Relaxed structures: Pd5CuGa6

One point defect at a time was put into Pd5CuGa6: Ga vacancy (8-fold site); Pd vacancy (site 2 of 3); Cu-on-Pd antisite (site 3 of 3). The perfect cell has 36 atoms. Its lattice was held, and the atoms relaxed.

Pd5CuGa6 (C2/m), relaxed in r2SCAN:
{"group": "C2/m", "cell": {"a": 4.333, "b": 13.067, "c": 6.097, "beta": 90.0}, "sites": [["Cu", "2c", 0, 0, 0.5], ["Ga", "4i", 0.0003, 0.5, 0.2551], ["Ga", "8j", 0.0001, 0.1653, 0.7487], ["Pd", "2a", 0, 0, 0], ["Pd", "4g", 0, 0.3334, 0], ["Pd", "4h", 0, 0.3334, 0.5]]}

Pd5CuGa6 (C2/m), relaxed in PBEsol:
{"group": "C2/m", "cell": {"a": 4.321, "b": 13.006, "c": 6.067, "beta": 90.0}, "sites": [["Cu", "2c", 0, 0, 0.5], ["Ga", "4i", 0.0002, 0.5, 0.7447], ["Ga", "8j", 0.0001, 0.1653, 0.2511], ["Pd", "2a", 0, 0, 0], ["Pd", "4g", 0, 0.3338, 0], ["Pd", "4h", 0, 0.3328, 0.5]]}

A neutral Ga vacancy (8-fold site) in Pd5CuGa6 (C2/m), 36-atom cell, relaxed in r2SCAN:
35
Lattice="-4.3693 0 6.0714 2.1299 -6.5334 6.1103 2.1299 6.5334 6.1103" pbc="T T T"
Pd 0.043 -0.178 0.186
Cu -0.103 0.128 2.869
Ga -2.664 0.136 4.332
Ga 0.276 -2.478 4.446
Ga -0.018 2.14 4.616
Pd -0.398 -0.276 5.504
Pd -2.23 2.055 6.041
Pd 0.107 4.257 6.238
Ga 2.016 -4.332 7.29
Ga 0.043 -2.12 7.367
Ga -0.139 1.888 7.51
Ga -2.066 -0.076 7.618
Ga 2.216 -0.062 7.615
Ga 2.231 4.251 7.801
Pd 0.106 -4.339 9.032
Pd -2.489 2.152 9.001
Pd 2.108 -2.163 9.065
Pd -1.802 -2.131 9.133
Pd 1.825 1.957 9.118
Cu 0.117 -0.186 9.287
Pd 0.126 4.515 9.302
Cu -2.342 -4.511 10.527
Ga -2.323 0.01 10.54
Ga -0.259 2.144 10.564
Ga -2.216 4.334 10.575
Ga 2.383 -0.042 10.663
Ga 0.121 -2.302 10.765
Pd -2.083 -2.083 12.095
Pd -0.084 -0.018 12.1
Pd -2.213 2.115 12.223
Pd 1.826 2.076 12.165
Pd -0.162 4.179 12.286
Ga 1.942 -0.033 13.736
Ga 0.045 -2.138 13.807
Ga -0.123 2.04 14.003

A neutral Ga vacancy (8-fold site) in Pd5CuGa6 (C2/m), 36-atom cell, relaxed in PBEsol:
35
Lattice="-4.3568 0 6.0408 2.1239 -6.503 6.0796 2.1239 6.503 6.0796" pbc="T T T"
Cu -0.11 0.108 2.888
Ga -2.595 0.083 4.322
Ga 0.24 -2.463 4.429
Ga -0.009 2.139 4.587
Pd -0.313 -0.251 5.543
Pd -2.229 2.013 5.987
Pd 2.143 2.144 6.142
Pd 0.113 4.311 6.145
Pd -4.287 -0.164 6.238
Ga 2.021 -4.317 7.274
Ga 0.032 -2.153 7.353
Ga 2.068 -0.062 7.518
Ga -0.159 2.016 7.505
Ga -2.038 -0.071 7.584
Ga 2.249 4.238 7.752
Pd -2.453 2.161 8.938
Pd 0.093 -4.324 8.999
Pd 2.09 -2.164 9.02
Pd -1.829 -2.148 9.082
Pd 1.824 1.942 9.082
Pd 0.109 4.423 9.203
Cu 0.105 -0.195 9.266
Cu -2.327 -4.506 10.476
Ga -2.292 0.018 10.475
Ga -0.255 2.109 10.534
Ga -2.201 4.311 10.517
Ga 2.417 -0.035 10.582
Ga 0.105 -2.297 10.714
Pd -2.093 -2.098 12.016
Pd -0.113 -0.015 12.078
Pd 1.831 2.047 12.106
Pd -0.128 4.189 12.178
Ga 0.012 -2.09 13.723
Ga 1.952 -0.034 13.673
Ga -0.135 1.991 13.939

A neutral Pd vacancy (site 2 of 3) in Pd5CuGa6 (C2/m), 36-atom cell, relaxed in r2SCAN:
35
Lattice="-4.3693 0 6.0714 2.1299 -6.5334 6.1103 2.1299 6.5334 6.1103" pbc="T T T"
Cu -0.018 -0.111 3.049
Ga -0.05 2.125 4.522
Ga -2.167 -0.062 4.604
Ga -0.141 -2.163 4.653
Pd -0.006 -4.374 6.098
Pd 2.095 -2.177 6.07
Pd 0.002 0.007 6.143
Pd -2.203 2.177 6.084
Pd 2.1 2.159 6.11
Pd -0.002 4.356 6.138
Ga -0.109 -2.172 7.592
Ga -2.239 -0.062 7.565
Ga -0.046 2.18 7.638
Ga 2.235 4.37 7.555
Ga 2.143 -4.409 7.686
Ga 2.161 -0.011 7.719
Pd -0.113 -4.367 9.133
Pd -2.233 -2.153 9.128
Cu -0.106 0.016 9.112
Pd -2.163 2.167 9.146
Pd 2.112 -2.229 9.159
Pd 2.112 2.231 9.159
Pd -0.043 4.38 9.151
Ga -2.229 -4.354 10.641
Ga -2.23 0.004 10.623
Ga 2.062 -0.011 10.599
Ga -0.044 -2.147 10.678
Ga -0.051 2.258 10.73
Ga -2.167 4.361 10.687
Pd -0.073 0.047 12.195
Pd 4.222 0.007 12.174
Ga -0.102 -2.147 13.712
Ga -0.095 2.258 13.66
Ga 2.084 0.004 13.767
Cu -0.04 0.016 15.277

A neutral Pd vacancy (site 2 of 3) in Pd5CuGa6 (C2/m), 36-atom cell, relaxed in PBEsol:
35
Lattice="-4.3568 0 6.0408 2.1239 -6.503 6.0796 2.1239 6.503 6.0796" pbc="T T T"
Cu -0.018 -0.121 3.033
Ga -0.048 2.114 4.498
Ga -0.141 -2.159 4.634
Ga -2.165 -0.066 4.578
Pd 2.089 -2.164 6.05
Pd -0.003 -4.364 6.069
Pd 0.004 0.009 6.105
Pd 2.09 2.139 6.077
Pd -2.197 2.157 6.054
Pd -0.001 4.339 6.096
Ga -2.228 -0.066 7.529
Ga 2.228 4.344 7.512
Ga 2.136 -4.389 7.648
Ga -0.113 -2.158 7.558
Ga -0.045 2.169 7.595
Ga 2.152 -0.012 7.678
Pd -0.113 -4.331 9.091
Pd 2.106 -2.223 9.113
Pd -2.235 -2.149 9.097
Cu -0.103 0.028 9.073
Pd -2.156 2.172 9.097
Pd 2.106 2.22 9.113
Pd -0.035 4.354 9.091
Ga 2.06 -0.012 10.548
Ga -2.224 -4.334 10.592
Ga -0.047 -2.137 10.624
Ga -2.222 0.006 10.566
Ga -2.156 4.345 10.629
Ga -0.051 2.253 10.679
Pd -0.073 0.044 12.133
Pd 4.208 0.009 12.121
Ga -0.098 -2.137 13.642
Ga -0.094 2.253 13.588
Ga 2.077 0.006 13.701
Cu -0.042 0.028 15.194

A neutral Cu-on-Pd antisite (site 3 of 3) in Pd5CuGa6 (C2/m), 36-atom cell, relaxed in r2SCAN:
36
Lattice="-4.3693 0 6.0714 2.1299 -6.5334 6.1103 2.1299 6.5334 6.1103" pbc="T T T"
Pd 0.033 -0.006 0.126
Cu -0.1 0.066 3.034
Ga -0.013 -2.129 4.534
Ga -2.224 0.005 4.569
Ga -0.021 2.185 4.577
Pd -0.036 -4.308 6.097
Pd -2.206 -2.181 6.149
Pd -0.036 0 6.097
Pd -2.206 2.163 6.086
Ga 2.121 -4.328 7.637
Ga 2.151 0.005 7.626
Ga -0.052 2.185 7.618
Ga -0.06 -2.129 7.66
Ga -2.175 -0.063 7.729
Ga 2.123 4.365 7.688
Pd -0.052 -4.346 9.146
Cu -2.221 -2.334 9.133
Pd 2.129 -2.138 9.124
Pd -2.221 2.169 9.133
Cu 0.027 0.066 9.16
Pd 2.109 2.188 9.159
Pd -0.072 4.395 9.181
Ga -2.267 -0.063 10.537
Ga -0.066 -2.168 10.617
Ga -2.234 -4.435 10.654
Ga 2.164 0.015 10.687
Ga -0.064 2.205 10.668
Ga -2.238 4.375 10.678
Pd -2.236 -2.181 12.117
Pd -0.106 -0.006 12.068
Pd 2.093 -2.169 12.208
Pd -2.236 2.163 12.18
Ga -0.075 -2.159 13.699
Ga 2.023 0.015 13.729
Ga -0.078 2.098 13.723
Cu -0.091 -0.053 15.243

A neutral Cu-on-Pd antisite (site 3 of 3) in Pd5CuGa6 (C2/m), 36-atom cell, relaxed in PBEsol:
36
Lattice="-4.3568 0 6.0408 2.1239 -6.503 6.0796 2.1239 6.503 6.0796" pbc="T T T"
Pd 0.032 -0.007 0.114
Cu -0.097 0.065 3.016
Ga -0.017 -2.121 4.513
Ga -2.214 0.002 4.541
Ga -0.022 2.174 4.555
Pd -0.036 -4.29 6.067
Pd -2.197 -2.165 6.114
Pd -0.036 0 6.067
Pd -2.2 2.147 6.055
Ga 2.116 -4.31 7.596
Ga -0.056 -2.121 7.62
Ga 2.142 0.002 7.593
Ga -0.051 2.174 7.578
Ga 2.117 4.344 7.644
Ga -2.171 -0.055 7.684
Pd -0.05 -4.321 9.1
Cu -2.215 -2.317 9.087
Pd 2.125 -2.14 9.085
Cu 0.025 0.065 9.118
Pd -2.215 2.168 9.087
Pd 2.101 2.182 9.114
Pd -0.073 4.363 9.128
Ga -2.259 -0.055 10.49
Ga -2.227 -4.409 10.6
Ga -0.066 -2.159 10.569
Ga 2.153 0.015 10.631
Ga -0.064 2.193 10.617
Ga -2.228 4.352 10.627
Pd -0.105 -0.007 12.019
Pd -2.233 -2.165 12.061
Pd 2.088 -2.154 12.146
Pd -2.23 2.147 12.12
Ga -0.077 -2.151 13.626
Ga 2.022 0.015 13.661
Ga -0.078 2.094 13.654
Cu -0.091 -0.054 15.167
